Relaxed structures: SrMg4

Films of SrMg4 were cut with (001), (100), (110) or (101) faces. Each has the bulk's composition, and bare surfaces. The in-plane lattice was held at the bulk's, and all atoms relaxed.

The (001) surface of SrMg4 (I4/m), 10.6 Å film, relaxed in PBEsol (our DFT code):
20
Lattice="7.1854 0 0 0 7.1854 0 0 0 20.9492" pbc="T T F"
Sr 3.593 3.593 6.207
Mg 2.149 0.095 6.527
Mg 7.09 2.149 6.527
Mg 0.095 5.037 6.527
Mg 5.037 7.09 6.527
Mg 3.747 1.434 9.09
Mg 1.434 3.438 9.09
Mg 5.751 3.747 9.09
Mg 3.438 5.751 9.09
Sr 0 0 9.178
Sr 3.593 3.593 11.771
Mg 2.158 0.155 11.859
Mg 7.031 2.158 11.859
Mg 0.155 5.027 11.859
Mg 5.027 7.031 11.859
Mg 3.688 1.444 14.422
Mg 1.444 3.498 14.422
Mg 5.741 3.688 14.422
Mg 3.498 5.741 14.422
Sr 0 0 14.743

The (001) surface of SrMg4 (I4/m), 10.6 Å film, relaxed in r2SCAN (VASP):
20
Lattice="7.2143 0 0 0 7.2143 0 0 0 20.9492" pbc="T T F"
Sr 3.607 3.607 6.121
Mg 2.162 0.02 6.485
Mg 7.195 2.162 6.485
Mg 0.02 5.052 6.485
Mg 5.052 7.195 6.485
Mg 3.641 1.438 9.058
Mg 1.438 3.573 9.058
Mg 5.776 3.641 9.058
Mg 3.573 5.776 9.058
Sr 0 0 9.17
Sr 3.607 3.607 11.78
Mg 2.169 0.034 11.891
Mg 7.181 2.169 11.891
Mg 0.034 5.045 11.891
Mg 5.045 7.181 11.891
Mg 3.627 1.445 14.464
Mg 1.445 3.588 14.464
Mg 5.769 3.627 14.464
Mg 3.588 5.769 14.464
Sr 0 0 14.828

The (100) surface of SrMg4 (I4/m), 10.8 Å film, relaxed in PBEsol (our DFT code):
15
Lattice="7.1854 0 0 0 5.3046 0 0 0 23.0291" pbc="T T F"
Sr 3.515 2.652 6.895
Mg 7.087 2.652 7.467
Mg 1.413 0 7.959
Mg 5.604 0 8.014
Mg 1.748 2.652 9.926
Mg 5.242 2.652 10.005
Mg 3.485 0 10.066
Sr 0 0 11.515
Mg 3.701 0 12.963
Mg 1.944 2.652 13.024
Mg 5.438 2.652 13.103
Mg 1.581 0 15.015
Mg 5.773 0 15.07
Mg 0.099 2.652 15.562
Sr 3.671 2.652 16.134

The (100) surface of SrMg4 (I4/m), 10.8 Å film, relaxed in r2SCAN (VASP):
15
Lattice="7.2143 0 0 0 5.3719 0 0 0 23.0291" pbc="T T F"
Sr 3.534 2.686 6.835
Mg 7.122 2.686 7.526
Mg 1.423 0 7.956
Mg 5.636 0 8.004
Mg 1.797 2.686 9.926
Mg 5.237 2.686 10.002
Mg 3.511 0 10.058
Sr 0 0 11.515
Mg 3.703 0 12.971
Mg 1.977 2.686 13.027
Mg 5.417 2.686 13.103
Mg 1.578 0 15.025
Mg 5.791 0 15.073
Mg 0.092 2.686 15.503
Sr 3.68 2.686 16.194

The (110) surface of SrMg4 (I4/m), 10.2 Å film, relaxed in PBEsol (our DFT code):
10
Lattice="5.3046 0 0 -2.6523 5.0808 0 0 0 21.574" pbc="T T F"
Mg 0 1.653 6.464
Mg 2.652 3.332 6.759
Sr 2.652 0.05 8.107
Mg 0 1.764 9.556
Mg 2.652 3.732 9.92
Mg 2.652 1.348 11.654
Mg 0 3.317 12.018
Sr 2.652 5.031 13.467
Mg 2.652 1.749 14.815
Mg 0 3.428 15.11

The (101) surface of SrMg4 (I4/m), 12.8 Å film, relaxed in PBEsol (our DFT code):
15
Lattice="5.7314 -0.0014 0 -1.226 5.5988 0 0 0 25.4476" pbc="T T F"
Mg 2.838 0.876 6.811
Mg 4.383 5.515 7.577
Sr 1.286 3.519 8.291
Mg 4.208 1.854 9.408
Mg 1.411 0.718 10.343
Mg 3.58 4.553 10.766
Mg 0.842 3.461 11.813
Sr 3.674 1.655 12.724
Mg -0.452 5.449 13.634
Mg 2.541 4.356 14.682
Mg 0.204 2.594 15.105
Mg 3.139 1.456 16.039
Sr -0.896 5.391 17.157
Mg 1.738 3.394 17.87
Mg 4.509 2.434 18.637

The (101) surface of SrMg4 (I4/m), 12.8 Å film, relaxed in r2SCAN (VASP):
15
Lattice="5.7651 -0.0099 0 -1.2416 5.6299 0 0 0 25.4476" pbc="T T F"
Mg 2.761 0.902 6.725
Mg 5.576 0.004 7.46
Sr 1.174 3.584 8.269
Mg 4.104 1.76 9.352
Mg 1.301 0.79 10.366
Mg 3.629 4.519 10.663
Mg 0.881 3.552 11.813
Sr 3.693 1.658 12.724
Mg -0.502 5.405 13.635
Mg 2.515 4.428 14.785
Mg 0.319 2.537 15.082
Mg 3.282 1.556 16.096
Sr -0.795 5.372 17.179
Mg 1.809 3.313 17.987
Mg 4.624 2.415 18.723
